Relaxed structures: Re2Al

One point defect at a time was put into Re2Al: Al vacancy; Re vacancy; Al-on-Re antisite. The perfect cell has 27 atoms. Its lattice was held, and the atoms relaxed.

A neutral Al vacancy in Re2Al (I4/mmm), 27-atom cell, relaxed in PBEsol (VASP):
{"group": "I4/mmm", "cell": {"a": 8.899, "c": 9.616}, "sites": [["Al", "8h", 0.1658, 0.1658, 0.5], ["Al", "8i", 0, 0.3311, 0], ["Re", "4e", 0, 0, 0.3238], ["Re", "16m", 0.167, 0.167, 0.1692], ["Re", "16n", 0, 0.3331, 0.329]]}

A neutral Re vacancy in Re2Al (I4/mmm), 27-atom cell, relaxed in PBEsol (VASP):
{"group": "I4mm", "cell": {"a": 8.899, "c": 9.616}, "sites": [["Al", "2a", 0, 0, 0.9947], ["Al", "8c", 0.1615, 0.1615, 0.506], ["Al", "8d", 0, 0.3342, 0.9988], ["Re", "2a", 0, 0, 0.323], ["Re", "8c", 0.165, 0.165, 0.8271], ["Re", "8c", 0.1671, 0.1671, 0.1644], ["Re", "8d", 0, 0.3282, 0.3323], ["Re", "8d", 0, 0.3358, 0.6746]]}

A neutral Al-on-Re antisite in Re2Al (I4/mmm), 27-atom cell, relaxed in PBEsol (VASP):
{"group": "I4mm", "cell": {"a": 8.899, "c": 9.616}, "sites": [["Al", "2a", 0, 0, 0.6676], ["Al", "2a", 0, 0, 0.993], ["Al", "8c", 0.174, 0.174, 0.4996], ["Al", "8d", 0, 0.3318, 0.9993], ["Re", "2a", 0, 0, 0.3426], ["Re", "8c", 0.1633, 0.1633, 0.168], ["Re", "8c", 0.1676, 0.1676, 0.8276], ["Re", "8d", 0, 0.3303, 0.3329], ["Re", "8d", 0, 0.3366, 0.6718]]}
